Relaxed structures: Fe9CoPt2

In Fe9CoPt2, one Fe atom in 18 (site 3 of 4) was replaced by Mn or Ag. All runs used one cell of 24 atoms, in which the atoms and the lattice relaxed.

Mn substituting for Fe (site 3 of 4) in Fe9CoPt2 (P4/mmm), 1 in 18, spin-polarized, relaxed in PBEsol:
{"group": "Fmmm", "cell": {"a": 8.044, "b": 8.055, "c": 17.903}, "sites": [["Co", "8d", 0.25, 0, 0.25], ["Fe", "4b", 0, 0, 0.5], ["Fe", "8c", 0, 0.25, 0.25], ["Fe", "8e", 0.25, 0.25, 0], ["Fe", "8i", 0, 0, 0.1733], ["Fe", "8i", 0, 0, 0.3265], ["Fe", "16j", 0.25, 0.25, 0.1735], ["Fe", "16m", 0, 0.2472, 0.4125], ["Mn", "4a", 0, 0, 0], ["Pt", "16n", 0.25, 0, 0.4118]]}

Ag substituting for Fe (site 3 of 4) in Fe9CoPt2 (P4/mmm), 1 in 18, spin-polarized, relaxed in PBEsol:
{"group": "Fmmm", "cell": {"a": 8.033, "b": 8.058, "c": 18.181}, "sites": [["Ag", "4a", 0, 0, 0], ["Co", "8c", 0, 0.25, 0.25], ["Fe", "4b", 0, 0, 0.5], ["Fe", "8d", 0.25, 0, 0.25], ["Fe", "8e", 0.25, 0.25, 0], ["Fe", "8i", 0, 0, 0.1731], ["Fe", "8i", 0, 0, 0.3244], ["Fe", "16j", 0.25, 0.25, 0.1749], ["Fe", "16n", 0.245, 0, 0.4084], ["Pt", "16m", 0, 0.2432, 0.409]]}
